Hf4PtMg (C2/m)

This crystal was modelled from Hf4PtCd (C2/m; itself made from Zr2Au by substitution) by replacing Cd by Mg.

Structure relaxed by r2SCAN in the program VASP. Relaxed separately: PBEsol (GPAW) and the machine-learned potential SevenNet-l3i5.

Computing times, on virtual CPUs of a shared server
Method | k-points | One run
r2SCAN (VASP) | 11×11×6 | not given
r2SCAN (GPAW) | 11×11×6 | 21 min on 8 CPUs
PBEsol (GPAW) | 11×11×6 | 6.2 min on 8 CPUs
TPSS (VASP) | 11×11×6 | not given
SevenNet-l3i5 | n/a | under 1 s on 1 CPU
One run is the wall time to compute the 6-atom cell from scratch, at fixed geometry with those k-points, plus any analysis of its bands, orbitals and charges, which differs between methods.

The density of states is a broadened average over interpolated bands, and can be 20% or more from the value at the Fermi level itself.

The crystal is monoclinic, C2/m (No. 12), with a = 11.634 Å, b = 3.311 Å, c = 6.515 Å, β = 105.4°. Its sites are Mg 2c (0, 0, 1/2); Hf 4i (0.6655, 0, 0.327), 4i (0.3430, 0, 0.159); Pt 2a (0, 0, 0).

At 0 K, SevenNet-l3i5 finds no imaginary vibration in a supercell of 12 atoms.

Method | Formation energy (eV/atom) | Volume per atom (Å³) | Bulk modulus (GPa) | Density of states at E_F (states/eV per atom)
r2SCAN | −0.367 | 20.17 | n/a | 0.61
PBEsol | −0.321 | 19.84 | n/a | 0.65
SevenNet-l3i5 | −0.356 | 20.58 | 111 | n/a

It has no band gap in r2SCAN.